Computed properties of Ca3ZnTa4N4O8 (P-42m)

Ca3ZnTa4N4O8 was derived from CaTaNO2 (I4/mcm) by replacing 25% of the Ca by Zn in an ordered pattern.

VASP relaxed the cell in HSE06, with PBE PAW potentials (N, O, Ca_sv, Zn, Ta_pv), a 520 eV cutoff, Gaussian smearing of 0.02 eV, 25% exact exchange screened at 0.2 1/Å, and energies, forces and stresses corrected to twice the k-points along each axis by r2SCAN's change. A copy was also relaxed with r2SCAN (VASP).

Computing times, on virtual CPUs of a shared Intel Xeon server
Method | k-points | One run
HSE06 (VASP) | 3×3×2 | not given
r2SCAN (VASP) | 4×4×3 | not given
mBJ (VASP) | 4×4×3 | not given
TASK (GPAW) | 4×4×3 | 11 min on 8 CPUs
r2SCAN50 (VASP) | 2×2×2 | not given
One run is the wall time to compute the 20-atom cell from scratch, at fixed geometry with those k-points, plus any analysis of its bands, orbitals and charges, which differs between methods. Semilocal runs correct the energies, forces and stresses of HSE06 (VASP) for a coarse k-mesh, and a single run's time leaves them out.

A machine-learned potential finds that this structure, once disturbed, distorts and gains at least 60 meV per atom. The HSE06 k-mesh is coarse, which can put its gap about 0.05 eV off.

The crystal is tetragonal (P-42m). Its primitive cell in fractional coordinates:
a, b, c = 5.422, 5.422, 8.116 Å; α, β, γ = 90°, 90°, 90°
N 0 0 0.75
N 0.5 0.5 0.25
N 0 0 0.25
N 0.5 0.5 0.75
O 0.6734 0.1734 0.9927
O 0.1753 0.6753 0.4976
O 0.8247 0.3247 0.4976
O 0.3266 0.8266 0.9927
O 0.1753 0.3247 0.0024
O 0.6734 0.8266 0.5073
O 0.3266 0.1734 0.5073
O 0.8247 0.6753 0.0024
Zn 0.5 0 0.75
Ca 0 0.5 0.25
Ca 0 0.5 0.75
Ca 0.5 0 0.25
Ta 0 0 0.9986
Ta 0.5 0.5 0.5014
Ta 0 0 0.5014
Ta 0.5 0.5 0.9986

Band gap (eV): HSE06 gives 2.36, r2SCAN gives 1.61
Formation energy (eV/atom): HSE06 gives −2.222, r2SCAN gives −2.390
Volume per atom (Å³): HSE06 gives 11.93, r2SCAN gives 12.00
Harmonic-mean hole mass (m_e): r2SCAN gives 0.40

In HSE06 the valence edge is mainly N p. r2SCAN50 typically makes a semiconductor's gap 2.2 eV too wide. The hybrid r2SCAN50 in the program VASP disagrees on the band gap, giving 5.14 eV. LDA in the program Quantum ESPRESSO disagrees on the band gap, giving 0.97 eV.

At 0 K, the machine-learned potential MACE-MPA-0+D3(BJ) finds it unstable, with imaginary vibration at the zone centre (down to 216i cm⁻¹).